Relaxed structures: V2O5

One point defect at a time was put into V2O5: O vacancy (site 1 of 4); V vacancy (5-fold site). The perfect cell has 28 atoms. Its lattice was held, and the atoms relaxed.

A neutral O vacancy (site 1 of 4) in V2O5 (Pnma), 28-atom cell, spin-polarized, relaxed in PBE (VASP):
27
Lattice="0 6.5052 0 0 0 7.7347 8.6234 0 0" pbc="T T T"
O 3.88 4.879 0.233
O 6.585 4.879 0.265
O 5.269 1.626 1.118
O 1.138 4.879 1.075
V 3.484 1.626 1.152
V 2.604 4.879 1.719
O 7.61 0.247 1.952
O 2.972 0.255 1.975
O 2.972 2.998 1.975
O 7.61 3.006 1.952
V 7.157 4.879 2.143
V 6.678 1.626 2.237
O 5.699 4.879 2.796
O 2.274 4.879 3.609
O 8.244 4.879 3.794
O 6.139 1.626 3.912
O 3.118 1.626 4.667
V 1.016 4.879 4.716
O 1.115 0.005 5.535
O 1.115 3.248 5.535
V 1.911 1.626 5.713
V 5.903 1.626 5.688
O 5.24 3.281 6.113
O 5.24 6.477 6.113
O 7.364 1.626 6.323
V 5.252 4.879 6.977
O 2.736 1.626 7.3

A neutral V vacancy (5-fold site) in V2O5 (Pnma), 28-atom cell, spin-polarized, relaxed in PBE (VASP):
27
Lattice="0 6.5052 0 0 0 7.7347 8.6234 0 0" pbc="T T T"
O 4.002 4.879 0.162
O 6.696 4.879 0.195
V 3.444 1.626 0.956
O 1.483 4.879 1.122
V 2.909 4.879 1.83
O 3.313 0.238 1.908
O 7.438 0.177 1.892
O 3.313 3.014 1.908
O 7.438 3.076 1.892
V 7.027 4.879 2.093
O 5.536 4.879 2.684
V 7.647 1.626 2.852
O 0.52 1.626 3.484
O 2.499 4.879 3.567
O 8.142 4.879 3.592
O 6.442 1.626 4.182
V 0.974 4.879 4.551
O 0.944 3.64 5.674
O 0.944 6.118 5.674
V 6.024 1.626 5.913
O 5.39 3.39 5.939
O 5.39 6.368 5.939
O 2.14 1.626 6.121
O 7.405 1.626 6.689
V 5.367 4.879 6.882
O 1.94 1.626 7.348
O 4.763 1.626 7.724
